Relaxed structures: Nb6Cu3Ag

Biaxial strain was applied to Nb6Cu3Ag in the (010) plane. Positive strain is tensile. Indices refer to the conventional cell of the ordered crystal (Amm2). On the tetragonal axes of the simpler crystal in which Ag and Cu aren't told apart, (010) is of the type {110}. The atoms and the rest of the lattice relaxed, so that the only stress is the imposed one.

Nb6Cu3Ag (Amm2), relaxed in PBEsol:
{"group": "Amm2", "cell": {"a": 4.649, "b": 4.65, "c": 14.616}, "sites": [["Ag", "2a", 0, 0, 0.2098], ["Cu", "2a", 0, 0, 0.7952], ["Cu", "2b", 0.5, 0, 0.2954], ["Cu", "2b", 0.5, 0, 0.7067], ["Nb", "2a", 0, 0, 0.3966], ["Nb", "2a", 0, 0, 0.6031], ["Nb", "2a", 0, 0, 0.998], ["Nb", "2b", 0.5, 0, 0.1031], ["Nb", "2b", 0.5, 0, 0.4996], ["Nb", "2b", 0.5, 0, 0.8925]]}

Nb6Cu3Ag (Amm2), -0.75% biaxial strain in the (010) plane, relaxed in r2SCAN:
{"group": "Amm2", "cell": {"a": 4.654, "b": 4.718, "c": 14.602}, "sites": [["Ag", "2a", 0, 0, 0.21], ["Cu", "2a", 0, 0, 0.7948], ["Cu", "2b", 0.5, 0, 0.2955], ["Cu", "2b", 0.5, 0, 0.7067], ["Nb", "2a", 0, 0, 0.3966], ["Nb", "2a", 0, 0, 0.6035], ["Nb", "2a", 0, 0, 0.9979], ["Nb", "2b", 0.5, 0, 0.1032], ["Nb", "2b", 0.5, 0, 0.4997], ["Nb", "2b", 0.5, 0, 0.892]]}

Nb6Cu3Ag (Amm2), -0.75% biaxial strain in the (010) plane, relaxed in PBEsol:
{"group": "Amm2", "cell": {"a": 4.614, "b": 4.681, "c": 14.506}, "sites": [["Ag", "2a", 0, 0, 0.2097], ["Cu", "2a", 0, 0, 0.7948], ["Cu", "2b", 0.5, 0, 0.2956], ["Cu", "2b", 0.5, 0, 0.7067], ["Nb", "2a", 0, 0, 0.3965], ["Nb", "2a", 0, 0, 0.6036], ["Nb", "2a", 0, 0, 0.998], ["Nb", "2b", 0.5, 0, 0.1033], ["Nb", "2b", 0.5, 0, 0.4997], ["Nb", "2b", 0.5, 0, 0.8923]]}

Nb6Cu3Ag (Amm2), -0.75% biaxial strain in the (010) plane, relaxed in HSE06:
{"group": "Amm2", "cell": {"a": 4.654, "b": 4.717, "c": 14.615}, "sites": [["Ag", "2a", 0, 0, 0.2096], ["Cu", "2a", 0, 0, 0.795], ["Cu", "2b", 0.5, 0, 0.2957], ["Cu", "2b", 0.5, 0, 0.7066], ["Nb", "2a", 0, 0, 0.3975], ["Nb", "2a", 0, 0, 0.602], ["Nb", "2a", 0, 0, 0.998], ["Nb", "2b", 0.5, 0, 0.1018], ["Nb", "2b", 0.5, 0, 0.4996], ["Nb", "2b", 0.5, 0, 0.8942]]}

Nb6Cu3Ag (Amm2), -1.5% biaxial strain in the (010) plane, relaxed in r2SCAN:
{"group": "Amm2", "cell": {"a": 4.619, "b": 4.749, "c": 14.492}, "sites": [["Ag", "2a", 0, 0, 0.2099], ["Cu", "2a", 0, 0, 0.7945], ["Cu", "2b", 0.5, 0, 0.2957], ["Cu", "2b", 0.5, 0, 0.7066], ["Nb", "2a", 0, 0, 0.3965], ["Nb", "2a", 0, 0, 0.604], ["Nb", "2a", 0, 0, 0.9979], ["Nb", "2b", 0.5, 0, 0.1033], ["Nb", "2b", 0.5, 0, 0.4998], ["Nb", "2b", 0.5, 0, 0.8918]]}

Nb6Cu3Ag (Amm2), -1.5% biaxial strain in the (010) plane, relaxed in PBEsol:
{"group": "Amm2", "cell": {"a": 4.579, "b": 4.71, "c": 14.396}, "sites": [["Ag", "2a", 0, 0, 0.2096], ["Cu", "2a", 0, 0, 0.7945], ["Cu", "2b", 0.5, 0, 0.2957], ["Cu", "2b", 0.5, 0, 0.7066], ["Nb", "2a", 0, 0, 0.3964], ["Nb", "2a", 0, 0, 0.6041], ["Nb", "2a", 0, 0, 0.9979], ["Nb", "2b", 0.5, 0, 0.1034], ["Nb", "2b", 0.5, 0, 0.4998], ["Nb", "2b", 0.5, 0, 0.892]]}

Nb6Cu3Ag (Amm2), -1.5% biaxial strain in the (010) plane, relaxed in HSE06:
{"group": "Amm2", "cell": {"a": 4.619, "b": 4.744, "c": 14.504}, "sites": [["Ag", "2a", 0, 0, 0.2096], ["Cu", "2a", 0, 0, 0.7946], ["Cu", "2b", 0.5, 0, 0.2957], ["Cu", "2b", 0.5, 0, 0.7066], ["Nb", "2a", 0, 0, 0.3974], ["Nb", "2a", 0, 0, 0.6025], ["Nb", "2a", 0, 0, 0.998], ["Nb", "2b", 0.5, 0, 0.102], ["Nb", "2b", 0.5, 0, 0.4997], ["Nb", "2b", 0.5, 0, 0.8938]]}

Nb6Cu3Ag (Amm2), -2.25% biaxial strain in the (010) plane, relaxed in r2SCAN:
{"group": "Amm2", "cell": {"a": 4.584, "b": 4.78, "c": 14.382}, "sites": [["Ag", "2a", 0, 0, 0.2098], ["Cu", "2a", 0, 0, 0.7942], ["Cu", "2b", 0.5, 0, 0.2959], ["Cu", "2b", 0.5, 0, 0.7066], ["Nb", "2a", 0, 0, 0.3964], ["Nb", "2a", 0, 0, 0.6045], ["Nb", "2a", 0, 0, 0.9978], ["Nb", "2b", 0.5, 0, 0.1035], ["Nb", "2b", 0.5, 0, 0.4999], ["Nb", "2b", 0.5, 0, 0.8915]]}

Nb6Cu3Ag (Amm2), -2.25% biaxial strain in the (010) plane, relaxed in PBEsol:
{"group": "Amm2", "cell": {"a": 4.544, "b": 4.74, "c": 14.287}, "sites": [["Ag", "2a", 0, 0, 0.2096], ["Cu", "2a", 0, 0, 0.7942], ["Cu", "2b", 0.5, 0, 0.2959], ["Cu", "2b", 0.5, 0, 0.7066], ["Nb", "2a", 0, 0, 0.3963], ["Nb", "2a", 0, 0, 0.6046], ["Nb", "2a", 0, 0, 0.9978], ["Nb", "2b", 0.5, 0, 0.1035], ["Nb", "2b", 0.5, 0, 0.4999], ["Nb", "2b", 0.5, 0, 0.8917]]}

Nb6Cu3Ag (Amm2), -2.25% biaxial strain in the (010) plane, relaxed in HSE06:
{"group": "Amm2", "cell": {"a": 4.584, "b": 4.772, "c": 14.394}, "sites": [["Ag", "2a", 0, 0, 0.2096], ["Cu", "2a", 0, 0, 0.7943], ["Cu", "2b", 0.5, 0, 0.2959], ["Cu", "2b", 0.5, 0, 0.7066], ["Nb", "2a", 0, 0, 0.3973], ["Nb", "2a", 0, 0, 0.603], ["Nb", "2a", 0, 0, 0.9979], ["Nb", "2b", 0.5, 0, 0.1022], ["Nb", "2b", 0.5, 0, 0.4998], ["Nb", "2b", 0.5, 0, 0.8935]]}

Nb6Cu3Ag (Amm2), -2.25% biaxial strain in the (010) plane, other dimensions held, relaxed in r2SCAN:
{"group": "Amm2", "cell": {"a": 4.584, "b": 4.689, "c": 14.382}, "sites": [["Ag", "2a", 0, 0, 0.21], ["Cu", "2a", 0, 0, 0.7943], ["Cu", "2b", 0.5, 0, 0.2953], ["Cu", "2b", 0.5, 0, 0.7069], ["Nb", "2a", 0, 0, 0.3964], ["Nb", "2a", 0, 0, 0.6042], ["Nb", "2a", 0, 0, 0.9979], ["Nb", "2b", 0.5, 0, 0.1036], ["Nb", "2b", 0.5, 0, 0.4998], ["Nb", "2b", 0.5, 0, 0.8915]]}

Nb6Cu3Ag (Amm2), -2.25% biaxial strain in the (010) plane, other dimensions held, relaxed in PBEsol:
{"group": "Amm2", "cell": {"a": 4.544, "b": 4.65, "c": 14.287}, "sites": [["Ag", "2a", 0, 0, 0.2098], ["Cu", "2a", 0, 0, 0.7943], ["Cu", "2b", 0.5, 0, 0.2954], ["Cu", "2b", 0.5, 0, 0.7069], ["Nb", "2a", 0, 0, 0.3963], ["Nb", "2a", 0, 0, 0.6043], ["Nb", "2a", 0, 0, 0.9979], ["Nb", "2b", 0.5, 0, 0.1036], ["Nb", "2b", 0.5, 0, 0.4998], ["Nb", "2b", 0.5, 0, 0.8917]]}

Nb6Cu3Ag (Amm2), -2.25% biaxial strain in the (010) plane, other dimensions held, relaxed in HSE06:
{"group": "Amm2", "cell": {"a": 4.584, "b": 4.691, "c": 14.394}, "sites": [["Ag", "2a", 0, 0, 0.2098], ["Cu", "2a", 0, 0, 0.7944], ["Cu", "2b", 0.5, 0, 0.2954], ["Cu", "2b", 0.5, 0, 0.7069], ["Nb", "2a", 0, 0, 0.3971], ["Nb", "2a", 0, 0, 0.6029], ["Nb", "2a", 0, 0, 0.998], ["Nb", "2b", 0.5, 0, 0.1024], ["Nb", "2b", 0.5, 0, 0.4998], ["Nb", "2b", 0.5, 0, 0.8934]]}
